Relaxed structures: BaOsTeO6

One point defect at a time was put into BaOsTeO6: O interstitial; Te interstitial; Ne interstitial. The perfect cell has 27 atoms. Its lattice was held, and the atoms relaxed.

A neutral O interstitial in BaOsTeO6 (P312), 27-atom cell, spin-polarized, relaxed in r2SCAN (VASP):
28
Lattice="-5.3237 0 -5.7308 2.6619 4.6105 -5.7308 2.6619 -4.6105 -5.7308" pbc="T T T"
O 1.861 0.01 -13.276
O -1.12 -1.863 -13.204
O -0.876 1.986 -13.201
Ba -0.081 0.018 -11.455
Ba -2.618 4.44 -11.492
O 1.86 1.935 -11
O 1.102 -2.006 -9.828
O 3.297 -0.148 -9.763
O -1.672 -2.852 -9.744
O -2.103 0.026 -9.617
O -1.809 2.729 -9.603
Te 2.522 1.592 -9.309
O 0.47 1.208 -9.007
Te -0.029 -3.242 -8.652
Os -2.569 -1.619 -8.565
Os 2.498 -1.611 -8.58
Te -2.805 1.486 -8.528
Os -0.112 2.924 -8.465
O -0.791 -1.659 -7.766
O 1.6 3.112 -7.832
O 1.613 -3.122 -7.626
O 2.069 -0.344 -7.442
O -3.246 0.005 -7.411
O -1.323 1.948 -7.291
Ba -0.165 -0.093 -5.763
O -2.381 -0.223 -4.053
O 1.182 -1.657 -4.046
O 0.963 1.63 -3.904

A neutral O interstitial in BaOsTeO6 (P312), 27-atom cell, spin-polarized, relaxed in PBEsol (VASP):
28
Lattice="-5.3519 0 -5.6718 2.6759 4.6349 -5.6718 2.6759 -4.6349 -5.6718" pbc="T T T"
O 1.882 -0.035 -13.156
O -0.83 1.89 -13.104
O -1.141 -1.842 -13.024
Ba -0.033 0.05 -11.345
O 1.978 1.897 -10.923
O -1.771 -2.88 -9.655
O 1.152 -1.898 -9.74
O 3.37 -0.176 -9.603
O -2.141 -0.038 -9.561
O -1.784 2.771 -9.507
Te 2.514 1.608 -9.155
O 0.442 1.248 -9.012
Te -0.026 -3.261 -8.621
Os -2.603 -1.601 -8.479
Os 2.543 -1.605 -8.492
Te -2.822 1.489 -8.406
Os -0.154 2.951 -8.397
O -0.878 -1.64 -7.683
O 1.564 3.066 -7.667
O 1.666 -3.079 -7.556
O 2.016 -0.316 -7.4
O -3.288 -0.062 -7.31
O -1.268 1.908 -7.183
Ba -0.139 -0.124 -5.695
Ba 2.648 4.459 -5.719
O -2.283 -0.252 -4.043
O 1.119 -1.568 -3.909
O 0.945 1.675 -3.871

A neutral Ne interstitial in BaOsTeO6 (P312), 27-atom cell, spin-polarized, relaxed in r2SCAN (VASP):
{"group": "R32", "cell": {"a": 9.221, "c": 17.192}, "sites": [["Ba", "9d", 0, 0.3382, 0], ["Ne", "3a", 0, 0, 0], ["O", "18f", 0.0729, 0.8686, 0.7652], ["O", "18f", 0.0737, 0.8739, 0.4351], ["O", "18f", 0.0878, 0.8821, 0.1092], ["Os", "9e", 0, 0.6684, 0.5], ["Te", "3b", 0, 0, 0.5], ["Te", "6c", 0, 0, 0.1724]]}

A neutral Ne interstitial in BaOsTeO6 (P312), 27-atom cell, spin-polarized, relaxed in PBEsol (VASP):
{"group": "R32", "cell": {"a": 9.27, "c": 17.015}, "sites": [["Ba", "9d", 0, 0.338, 0], ["Ne", "3a", 0, 0, 0], ["O", "18f", 0.0796, 0.8708, 0.4349], ["O", "18f", 0.0814, 0.8655, 0.7665], ["O", "18f", 0.0932, 0.8764, 0.1082], ["Os", "9e", 0, 0.6686, 0.5], ["Te", "3b", 0, 0, 0.5], ["Te", "6c", 0, 0, 0.1713]]}
